Relaxed structures from a DFT study of Cd on Al's site in Al2O3 (R-3c)

They can include metastable forms and reference structures, such as a clean host or a free molecule. Learned potentials proposed many of the starting structures, and made any amorphous part.

A periodic cell (Al31CdO48, charge -3), relaxed in DD-RSH-CAM:
80
Lattice="-4.7595 -8.2436 0 -9.5189 0 0 -4.7595 -2.7479 -8.6638" pbc="T T T"
Al -14.282 -8.252 -8.444
Al -9.523 -8.188 -8.44
Al -11.851 -4.163 -8.441
Al -7.201 -4.162 -8.44
O -13.477 -9.572 -7.587
O -8.358 -9.211 -7.57
O -11.177 -8.374 -7.579
O -15.827 -8.286 -7.588
O -13.541 -6.894 -7.589
O -8.775 -6.704 -7.602
O -10.942 -5.552 -7.602
O -6.211 -5.502 -7.578
O -13.324 -4.655 -7.574
O -8.858 -4.252 -7.601
O -11.184 -2.634 -7.579
O -6.889 -2.641 -7.576
Cd -4.762 -2.752 -7.101
Al -11.92 -6.895 -6.744
Al -7.121 -6.884 -6.744
Al -9.531 -2.734 -6.744
Al -9.525 -5.503 -6.287
Al -16.663 -9.597 -6.22
Al -11.928 -9.639 -6.224
Al -14.261 -5.516 -6.222
O -15.013 -9.744 -5.409
O -12.629 -8.139 -5.409
O -7.881 -8.096 -5.406
O -15.209 -6.874 -5.409
O -10.435 -6.876 -5.432
O -12.591 -5.631 -5.408
O -7.88 -5.607 -5.432
O -10.259 -4.029 -5.432
O -8.101 -2.784 -5.408
O -10.331 -9.69 -5.321
O -5.496 -4.11 -5.32
O -12.745 -2.711 -5.318
Al -9.539 -8.249 -4.574
Al -11.895 -4.119 -4.573
Al -7.14 -4.143 -4.574
Al -14.284 -8.25 -4.398
Al -4.765 -2.755 -4.197
Al -11.909 -6.869 -4.111
Al -7.15 -6.886 -4.11
Al -9.514 -2.755 -4.109
O -6.296 -8.256 -3.339
O -8.814 -6.975 -3.269
O -13.521 -6.921 -3.339
O -11.156 -5.381 -3.268
O -8.604 -4.152 -3.269
O -3.832 -4.123 -3.26
O -6.416 -2.878 -3.261
O -8.755 -1.331 -3.338
O -4.046 -1.262 -3.261
O -10.975 -8.23 -3.246
O -6.439 -5.395 -3.247
O -11.158 -2.883 -3.245
Al -4.746 -5.553 -2.462
Al -7.197 -1.375 -2.463
Al -2.352 -1.339 -2.462
Al -9.524 -5.504 -2.418
Al -9.543 -8.27 -1.96
Al -11.912 -4.106 -1.959
Al -7.121 -4.135 -1.96
O -12.491 -8.355 -1.131
O -7.901 -8.364 -1.149
O -10.246 -6.759 -1.106
O -5.575 -6.651 -1.131
O -12.813 -5.482 -1.148
O -8.078 -5.501 -1.107
O -10.25 -4.253 -1.107
O -5.487 -4.219 -1.091
O -7.863 -2.669 -1.149
O -3.139 -2.652 -1.089
O -10.509 -1.505 -1.125
O -5.67 -1.401 -1.09
Al -14.282 -8.25 -0.953
Al -4.766 -2.757 -0.256
Al -7.233 -6.879 -0.211
Al -11.86 -6.802 -0.208
Al -9.48 -2.834 -0.209

A periodic cell (Al31CdO48, charge +3), relaxed in DD-RSH-CAM:
80
Lattice="-4.7595 -8.2436 0 -9.5189 0 0 -4.7595 -2.7479 -8.6638" pbc="T T T"
O -10.018 -10.225 -8.505
Al -7.133 -4.243 -8.527
Al -14.353 -8.194 -8.375
Al -9.665 -7.915 -8.432
Al -11.893 -4.16 -8.447
O -11.154 -10.728 -7.857
O -13.39 -9.597 -7.57
O -16.023 -8.402 -7.555
O -11.176 -8.296 -7.558
O -10.922 -5.474 -7.581
O -6.211 -5.482 -7.558
O -13.454 -4.457 -7.641
O -8.741 -4.194 -7.604
O -13.566 -6.816 -7.534
O -8.775 -6.702 -7.54
O -11.327 -2.571 -7.537
Al -11.901 -6.793 -6.708
Al -7.134 -6.85 -6.704
Al -9.441 -2.763 -6.704
Cd -4.435 -2.742 -6.679
Al -11.862 -9.481 -6.152
Al -14.265 -5.516 -6.23
Al -9.485 -5.486 -6.215
Al -16.428 -9.573 -6.049
O -7.937 -2.736 -5.493
O -14.834 -9.726 -5.38
O -10.253 -9.646 -5.354
O -7.866 -8.157 -5.445
O -12.604 -8.061 -5.371
O -15.197 -6.896 -5.404
O -10.421 -6.831 -5.385
O -12.59 -5.577 -5.38
O -7.828 -5.614 -5.388
O -10.174 -3.98 -5.406
O -5.419 -4.112 -5.25
O -12.577 -2.623 -5.155
Al -14.225 -8.198 -4.564
Al -9.497 -8.207 -4.556
Al -7.093 -4.111 -4.59
Al -11.804 -4.127 -4.516
Al -11.863 -6.855 -4.068
Al -7.108 -6.86 -4.067
Al -9.456 -2.752 -4.055
Al -4.724 -2.746 -4.034
O -6.18 -8.283 -3.274
O -8.547 -4.13 -3.27
O -8.718 -1.268 -3.259
O -10.966 -8.222 -3.213
O -13.545 -6.983 -3.198
O -8.761 -6.982 -3.247
O -11.16 -5.385 -3.185
O -3.753 -4.102 -3.18
O -11.073 -2.878 -3.179
O -6.374 -2.876 -3.239
O -4.037 -1.252 -3.219
O -6.372 -5.451 -3.135
Al -4.684 -5.44 -2.496
Al -2.376 -1.384 -2.457
Al -9.487 -5.492 -2.415
Al -7.086 -1.402 -2.418
Al -14.228 -8.394 -2.019
Al -9.524 -8.259 -1.971
Al -7.134 -4.11 -1.956
Al -11.855 -4.09 -1.906
O -7.917 -8.398 -1.112
O -10.195 -6.759 -1.078
O -8.107 -5.441 -1.099
O -5.488 -4.188 -1.104
O -3.121 -2.66 -1.08
O -7.847 -2.648 -1.125
O -10.444 -1.411 -1.093
O -5.704 -1.333 -1.069
O -12.656 -8.347 -1.046
O -5.71 -6.959 -1.044
O -10.276 -4.259 -1.024
O -12.99 -5.625 -0.922
Al -11.785 -6.905 -0.334
Al -7.491 -6.862 -0.302
Al -9.475 -2.785 -0.237
Al -4.763 -2.637 -0.237

A periodic cell (Al31CdO48, net moment 1 μB), relaxed in DD-RSH-CAM:
80
Lattice="-4.7595 -8.2436 0 -9.5189 0 0 -4.7595 -2.7479 -8.6638" pbc="T T T"
Al -11.772 -4.13 -8.501
Al -14.275 -8.24 -8.429
Al -9.512 -8.204 -8.443
Al -7.187 -4.139 -8.44
O -13.407 -9.567 -7.56
O -8.436 -9.409 -7.642
O -11.159 -8.362 -7.573
O -15.865 -8.307 -7.571
O -13.528 -6.732 -7.564
O -8.778 -6.728 -7.592
O -10.954 -5.512 -7.597
O -6.193 -5.478 -7.568
O -13.377 -4.525 -7.639
O -8.822 -4.237 -7.591
O -11.169 -2.636 -7.582
O -6.677 -2.621 -7.641
Cd -4.766 -2.747 -6.937
Al -11.871 -6.872 -6.722
Al -7.142 -6.869 -6.74
Al -9.52 -2.739 -6.734
Al -9.511 -5.488 -6.258
Al -16.641 -9.597 -6.241
Al -11.929 -9.608 -6.242
Al -14.314 -5.559 -6.165
O -14.999 -9.735 -5.4
O -12.643 -8.114 -5.407
O -7.872 -8.12 -5.408
O -15.216 -6.905 -5.385
O -10.444 -6.857 -5.414
O -12.627 -5.611 -5.403
O -7.864 -5.614 -5.416
O -10.243 -4.011 -5.416
O -8.078 -2.755 -5.404
O -10.34 -9.679 -5.309
O -5.491 -4.12 -5.309
O -12.733 -2.713 -5.322
Al -14.277 -8.261 -4.553
Al -9.534 -8.243 -4.571
Al -11.885 -4.118 -4.563
Al -7.145 -4.134 -4.559
Al -11.904 -6.866 -4.086
Al -7.147 -6.882 -4.083
Al -9.516 -2.755 -4.093
Al -4.758 -2.746 -4.134
O -8.803 -6.982 -3.259
O -11.165 -5.377 -3.261
O -8.596 -4.136 -3.255
O -6.212 -8.251 -3.237
O -10.995 -8.221 -3.214
O -13.552 -6.986 -3.237
O -6.426 -5.414 -3.209
O -3.826 -4.109 -3.242
O -11.142 -2.856 -3.21
O -6.41 -2.884 -3.246
O -8.792 -1.261 -3.243
O -4.044 -1.255 -3.248
Al -9.521 -5.503 -2.418
Al -4.747 -5.49 -2.414
Al -7.139 -1.398 -2.447
Al -2.398 -1.365 -2.421
Al -11.901 -4.113 -1.952
Al -14.275 -8.24 -1.919
Al -9.527 -8.242 -1.949
Al -7.127 -4.138 -1.94
O -7.89 -8.359 -1.132
O -10.246 -6.754 -1.093
O -5.476 -6.767 -1.051
O -12.809 -5.473 -1.132
O -8.071 -5.492 -1.076
O -10.246 -4.249 -1.096
O -5.478 -4.241 -1.081
O -7.854 -2.654 -1.131
O -3.096 -2.632 -1.081
O -5.667 -1.39 -1.101
O -12.632 -8.376 -1.038
O -10.423 -1.36 -1.04
Al -7.172 -6.878 -0.252
Al -11.88 -6.824 -0.252
Al -9.529 -2.792 -0.311
Al -4.738 -2.765 -0.242

A periodic cell (Al31CdO48, charge +2, net moment 1 μB), relaxed in HSE06:
80
Lattice="-4.7595 -8.2436 0 -9.5189 0 0 -4.7595 -2.7479 -8.6638" pbc="T T T"
Al -14.306 -8.267 -8.487
Al -9.534 -8.192 -8.451
Al -11.821 -4.167 -8.474
Al -7.185 -4.152 -8.446
O -13.408 -9.586 -7.588
O -8.501 -9.449 -7.6
O -11.161 -8.368 -7.555
O -15.895 -8.328 -7.583
O -8.777 -6.737 -7.592
O -10.942 -5.517 -7.59
O -6.191 -5.486 -7.581
O -13.427 -4.574 -7.638
O -8.809 -4.227 -7.591
O -11.21 -2.645 -7.576
O -6.613 -2.618 -7.607
O -13.504 -6.78 -7.503
Cd -4.752 -2.783 -6.83
Al -11.812 -6.86 -6.695
Al -7.141 -6.853 -6.75
Al -9.549 -2.759 -6.743
Al -16.611 -9.564 -6.255
Al -12.017 -9.583 -6.295
Al -9.494 -5.478 -6.263
Al -14.28 -5.569 -6.2
O -14.997 -9.729 -5.413
O -12.641 -8.109 -5.416
O -7.864 -8.118 -5.412
O -15.204 -6.891 -5.402
O -10.421 -6.851 -5.404
O -12.614 -5.604 -5.391
O -7.854 -5.601 -5.419
O -10.248 -4.007 -5.419
O -8.071 -2.738 -5.42
O -5.469 -4.087 -5.313
O -12.776 -2.679 -5.32
O -10.384 -9.644 -5.246
Al -14.282 -8.251 -4.554
Al -7.181 -4.115 -4.557
Al -9.462 -8.155 -4.53
Al -11.863 -4.144 -4.545
Al -11.91 -6.859 -4.081
Al -7.116 -6.86 -4.09
Al -9.522 -2.743 -4.096
Al -4.737 -2.767 -3.996
O -10.983 -8.265 -3.273
O -8.597 -4.124 -3.263
O -6.406 -2.866 -3.253
O -6.211 -8.239 -3.245
O -13.545 -6.986 -3.236
O -8.775 -6.972 -3.245
O -11.162 -5.387 -3.245
O -6.404 -5.383 -3.241
O -3.817 -4.129 -3.23
O -11.16 -2.858 -3.238
O -8.796 -1.259 -3.25
O -4.032 -1.246 -3.241
Al -9.513 -5.495 -2.439
Al -4.748 -5.503 -2.405
Al -7.157 -1.401 -2.42
Al -2.377 -1.36 -2.417
Al -9.511 -8.258 -1.916
Al -14.279 -8.228 -1.932
Al -11.903 -4.126 -1.922
Al -7.13 -4.135 -1.934
O -7.878 -8.356 -1.1
O -10.26 -6.771 -1.109
O -5.484 -6.76 -1.061
O -12.815 -5.493 -1.1
O -8.074 -5.489 -1.083
O -10.241 -4.242 -1.087
O -5.483 -4.236 -1.086
O -7.871 -2.666 -1.129
O -3.101 -2.635 -1.086
O -5.68 -1.388 -1.098
O -10.447 -1.341 -1.067
O -12.646 -8.382 -1.048
Al -9.557 -2.735 -0.358
Al -11.895 -6.869 -0.271
Al -7.156 -6.861 -0.284
Al -4.747 -2.756 -0.246

A periodic cell (Al31CdO48, charge +1, net moment 2 μB), relaxed in HSE06:
80
Lattice="-4.7595 -8.2436 0 -9.5189 0 0 -4.7595 -2.7479 -8.6638" pbc="T T T"
Al -9.535 -8.195 -8.457
Al -7.174 -4.162 -8.457
Al -11.837 -4.134 -8.459
Al -14.276 -8.245 -8.435
O -13.388 -9.607 -7.578
O -8.482 -9.44 -7.618
O -11.163 -8.372 -7.573
O -15.898 -8.323 -7.581
O -13.535 -6.793 -7.579
O -8.783 -6.74 -7.595
O -10.96 -5.512 -7.594
O -6.199 -5.482 -7.573
O -13.442 -4.424 -7.612
O -8.806 -4.238 -7.594
O -11.183 -2.63 -7.574
O -6.619 -2.631 -7.617
Cd -4.756 -2.749 -6.814
Al -11.878 -6.874 -6.74
Al -7.143 -6.853 -6.744
Al -9.525 -2.761 -6.743
Al -16.597 -9.564 -6.266
Al -11.963 -9.596 -6.256
Al -14.26 -5.579 -6.258
Al -9.518 -5.497 -6.265
O -14.988 -9.729 -5.41
O -12.637 -8.122 -5.408
O -7.865 -8.127 -5.412
O -15.205 -6.889 -5.407
O -10.438 -6.87 -5.419
O -12.619 -5.615 -5.409
O -7.867 -5.61 -5.421
O -10.246 -4.014 -5.419
O -8.066 -2.753 -5.412
O -10.334 -9.699 -5.313
O -5.471 -4.113 -5.309
O -12.739 -2.685 -5.311
Al -14.275 -8.246 -4.557
Al -9.502 -8.209 -4.556
Al -11.869 -4.159 -4.553
Al -7.185 -4.131 -4.551
Al -11.901 -6.877 -4.091
Al -7.132 -6.875 -4.094
Al -9.52 -2.744 -4.095
Al -4.761 -2.745 -4.026
O -8.788 -6.976 -3.256
O -11.164 -5.387 -3.255
O -8.601 -4.125 -3.255
O -10.98 -8.241 -3.24
O -6.211 -8.244 -3.245
O -13.548 -6.985 -3.243
O -6.409 -5.39 -3.246
O -3.825 -4.121 -3.245
O -11.163 -2.856 -3.243
O -6.415 -2.873 -3.241
O -8.793 -1.26 -3.245
O -4.033 -1.251 -3.244
Al -9.517 -5.498 -2.417
Al -4.746 -5.501 -2.417
Al -7.148 -1.383 -2.417
Al -2.381 -1.362 -2.415
Al -14.278 -8.244 -1.922
Al -9.523 -8.245 -1.93
Al -11.896 -4.118 -1.929
Al -7.134 -4.125 -1.927
O -12.631 -8.361 -1.062
O -7.879 -8.359 -1.111
O -10.242 -6.757 -1.093
O -5.483 -6.765 -1.063
O -12.815 -5.486 -1.113
O -8.062 -5.495 -1.093
O -10.245 -4.239 -1.095
O -5.484 -4.235 -1.09
O -7.861 -2.647 -1.111
O -3.108 -2.638 -1.09
O -10.436 -1.368 -1.061
O -5.679 -1.379 -1.089
Al -11.881 -6.853 -0.278
Al -7.161 -6.866 -0.273
Al -9.513 -2.773 -0.279
Al -4.755 -2.751 -0.245

A periodic cell (Al31CdO48, charge +2, net moment 3 μB), relaxed in DD-RSH-CAM:
80
Lattice="-4.7595 -8.2436 0 -9.5189 0 0 -4.7595 -2.7479 -8.6638" pbc="T T T"
Al -14.327 -8.297 -8.511
Al -9.515 -8.189 -8.425
Al -11.846 -4.199 -8.45
Al -7.231 -4.129 -8.447
O -13.459 -9.571 -7.586
O -8.466 -9.408 -7.583
O -15.873 -8.287 -7.583
O -8.768 -6.717 -7.586
O -10.943 -5.54 -7.578
O -6.186 -5.462 -7.598
O -13.415 -4.653 -7.643
O -8.843 -4.229 -7.591
O -11.232 -2.647 -7.558
O -6.714 -2.605 -7.644
O -11.147 -8.379 -7.543
O -13.493 -6.919 -7.386
Cd -4.767 -2.833 -7.119
Al -7.117 -6.813 -6.758
Al -11.757 -6.884 -6.651
Al -9.566 -2.755 -6.742
Al -12.045 -9.607 -6.345
Al -16.581 -9.483 -6.327
Al -9.477 -5.473 -6.264
Al -14.254 -5.495 -6.164
O -15.009 -9.72 -5.417
O -12.629 -8.12 -5.41
O -7.846 -8.102 -5.406
O -15.183 -6.859 -5.4
O -10.397 -6.849 -5.383
O -12.582 -5.609 -5.363
O -7.832 -5.589 -5.426
O -10.236 -4.014 -5.407
O -8.08 -2.735 -5.416
O -10.38 -9.621 -5.279
O -5.428 -4.026 -5.311
O -12.685 -2.668 -5.241
Al -14.282 -8.247 -4.562
Al -7.141 -4.108 -4.577
Al -9.444 -8.15 -4.514
Al -11.798 -4.209 -4.483
Al -7.103 -6.845 -4.092
Al -9.504 -2.736 -4.104
Al -11.906 -6.887 -4.049
Al -4.769 -2.83 -4.003
O -6.211 -8.232 -3.254
O -8.588 -4.124 -3.266
O -6.416 -2.854 -3.261
O -4.036 -1.283 -3.288
O -10.974 -8.265 -3.249
O -13.546 -6.988 -3.229
O -8.771 -6.975 -3.246
O -11.145 -5.4 -3.219
O -6.404 -5.379 -3.222
O -3.799 -4.141 -3.216
O -11.163 -2.858 -3.246
O -8.798 -1.254 -3.249
Al -9.491 -5.492 -2.442
Al -4.75 -5.504 -2.385
Al -7.165 -1.399 -2.408
Al -2.398 -1.348 -2.427
Al -9.555 -8.259 -1.915
Al -14.289 -8.222 -1.95
Al -11.909 -4.119 -1.892
Al -7.134 -4.144 -1.938
O -7.918 -8.363 -1.143
O -10.281 -6.767 -1.101
O -5.484 -6.765 -1.051
O -12.818 -5.489 -1.099
O -8.085 -5.497 -1.082
O -10.231 -4.223 -1.071
O -5.486 -4.24 -1.08
O -7.882 -2.679 -1.137
O -3.111 -2.626 -1.084
O -5.704 -1.397 -1.087
O -10.472 -1.314 -1.085
O -12.667 -8.389 -1.04
Al -9.584 -2.679 -0.381
Al -11.926 -6.873 -0.272
Al -7.176 -6.885 -0.296
Al -4.76 -2.763 -0.238

A periodic cell (Al31CdO48, charge +1, net moment 2 μB), relaxed in DD-RSH-CAM:
80
Lattice="-4.7595 -8.2436 0 -9.5189 0 0 -4.7595 -2.7479 -8.6638" pbc="T T T"
Al -14.259 -8.248 -8.43
Al -9.508 -8.184 -8.45
Al -11.849 -4.149 -8.432
Al -7.191 -4.14 -8.441
O -13.41 -9.595 -7.569
O -8.413 -9.364 -7.646
O -11.137 -8.393 -7.563
O -15.854 -8.274 -7.583
O -13.509 -6.832 -7.585
O -8.771 -6.716 -7.596
O -10.95 -5.528 -7.588
O -6.183 -5.464 -7.564
O -13.421 -4.462 -7.591
O -8.825 -4.24 -7.591
O -11.188 -2.62 -7.567
O -6.682 -2.638 -7.617
Cd -4.741 -2.712 -7.018
Al -11.856 -6.909 -6.745
Al -7.133 -6.825 -6.747
Al -9.522 -2.753 -6.748
Al -16.554 -9.484 -6.347
Al -14.2 -5.634 -6.334
Al -9.523 -5.5 -6.27
Al -11.929 -9.638 -6.245
O -14.992 -9.722 -5.412
O -12.617 -8.141 -5.398
O -7.851 -8.12 -5.415
O -15.191 -6.872 -5.412
O -10.439 -6.888 -5.42
O -12.612 -5.634 -5.402
O -7.875 -5.612 -5.416
O -10.246 -4.025 -5.409
O -8.078 -2.768 -5.392
O -10.295 -9.761 -5.297
O -5.489 -4.166 -5.251
O -12.648 -2.679 -5.27
Al -14.271 -8.241 -4.563
Al -9.512 -8.239 -4.574
Al -11.841 -4.223 -4.522
Al -7.268 -4.15 -4.499
Al -11.901 -6.907 -4.087
Al -7.141 -6.886 -4.099
Al -9.542 -2.728 -4.1
Al -4.827 -2.691 -3.999
O -8.798 -6.98 -3.262
O -6.416 -5.379 -3.259
O -3.861 -4.108 -3.284
O -11.195 -2.852 -3.261
O -4.03 -1.254 -3.25
O -10.982 -8.247 -3.221
O -6.212 -8.239 -3.247
O -13.551 -6.989 -3.244
O -11.174 -5.394 -3.248
O -8.63 -4.125 -3.243
O -6.45 -2.88 -3.222
O -8.807 -1.257 -3.241
Al -9.523 -5.505 -2.404
Al -4.749 -5.499 -2.413
Al -7.167 -1.378 -2.394
Al -2.386 -1.345 -2.4
Al -14.286 -8.235 -1.926
Al -9.535 -8.238 -1.933
Al -11.896 -4.098 -1.917
Al -7.137 -4.126 -1.896
O -12.643 -8.361 -1.056
O -7.893 -8.361 -1.127
O -5.482 -6.763 -1.06
O -10.25 -6.747 -1.096
O -12.816 -5.463 -1.148
O -8.06 -5.504 -1.092
O -10.241 -4.222 -1.1
O -5.482 -4.235 -1.087
O -7.861 -2.646 -1.11
O -3.11 -2.627 -1.088
O -10.444 -1.361 -1.065
O -5.689 -1.377 -1.082
Al -11.893 -6.831 -0.299
Al -9.499 -2.756 -0.275
Al -7.173 -6.887 -0.244
Al -4.76 -2.744 -0.238
